C12H4I4Te2S4 (P-1)

C12H4I4Te2S4 was built from C12H4I4O2S4 (P-1) by replacing O by Te.

How was it computed?
The geometry is from r2SCAN+D3(BJ) (our DFT code, 500 eV cutoff) under symmetry constraints. Values from the hybrid HSE06+D3(BJ) (our DFT code) follow a separate relaxation.

Computing times, on virtual CPUs of a shared AMD EPYC server
Method | k-points | One run
r2SCAN+D3(BJ) (our DFT code) | 3×3×3 | 67 s on 2 CPUs
r2SCAN+D3(BJ) (VASP) | 3×3×3 | not given
r2SCAN+D3(BJ)-ATM (our DFT code) | 3×3×3 | 61 s on 1 CPU
HISS (our DFT code) | 2×2×2 | 1.7 min on 2 CPUs
HSE06+D3(BJ) (our DFT code) | 3×3×3 | 2.1 min on 4 CPUs
One run is the wall time to compute the 26-atom cell from scratch, at fixed geometry with those k-points, plus any analysis of its bands, orbitals and charges, which differs between methods. Semilocal runs correct the energies, forces and stresses of HSE06+D3(BJ) (our DFT code) for a coarse k-mesh, and a single run's time leaves them out.

An atom moved by 1.3 Å as the cell relaxed, so its bonds may not be those that it was built with. The cell's proportions changed by 29% as it relaxed. Spin-orbit coupling is left out of the properties listed below, though the crystal holds I and Te. The formation energy's elemental references include diamond-cubic C, the I2 molecule and the S8 molecule. HSE06+D3(BJ) (our DFT code): In tests on layered crystals, this functional made a layer's own lattice about 1% too small, and put the layers about 3% too close. The HSE06+D3(BJ) k-mesh is coarse, which can put its gap about 0.1 eV off.

What does the calculation predict?
Method | Band gap (eV) | Formation energy (eV/atom) | Volume per atom (Å³)
r2SCAN+D3(BJ) | 0.64 | 0.234 | 19.83
HSE06+D3(BJ) | 1.28 | 0.252 | 19.13

In r2SCAN+D3(BJ) the gap is indirect; the valence edge is mainly S p and C p; the conduction edge is mainly I p and C p. VdW-DF2 in the program VASP disagrees on the volume per atom, giving 21.78 Å³. The machine-learned potential MACE-MPA-0+D3(BJ) has no result, as it relaxes the crystal to another structure.

What is known of its stability?
At 0 K, rVV10 in our DFT code finds no imaginary vibration at the zone centre. In r2SCAN+D3(BJ) it is unstable against its elements.

Where are the atoms?
Triclinic, P-1 (No. 2), with a = 7.762 Å, b = 8.154 Å, c = 9.542 Å, α = 109.3°, β = 111.4°, γ = 94.9°
H 2i (0.757, 0.098, 0.019), 2i (0.121, 0.125, 0.139)
C 2i (0.817, 0.036, 0.471), 2i (0.153, 0.094, 0.652), 2i (0.028, 0.871, 0.376), 2i (0.010, 0.568, 0.569), 2i (0.858, 0.186, 0.141), 2i (0.046, 0.200, 0.204)
Te 2i (0.549, 0.107, 0.423)
S 2i (0.182, 0.354, 0.401), 2i (0.768, 0.323, 0.266)
I 2i (0.613, 0.747, 0.123), 2i (0.074, 0.690, 0.183)